Relaxed structures: ScN

In ScN, every Sc atom was replaced by V or Hf. Each began in the structure of ScN, and the atoms and the lattice relaxed within its symmetry.

HfN (Fm-3m), held on the lattice of ScN, relaxed in PBE (Quantum ESPRESSO):
{"group": "Fm-3m", "cell": {"a": 4.511}, "sites": [["Hf", "4a", 0, 0, 0], ["N", "4b", 0, 0, 0.5]]}
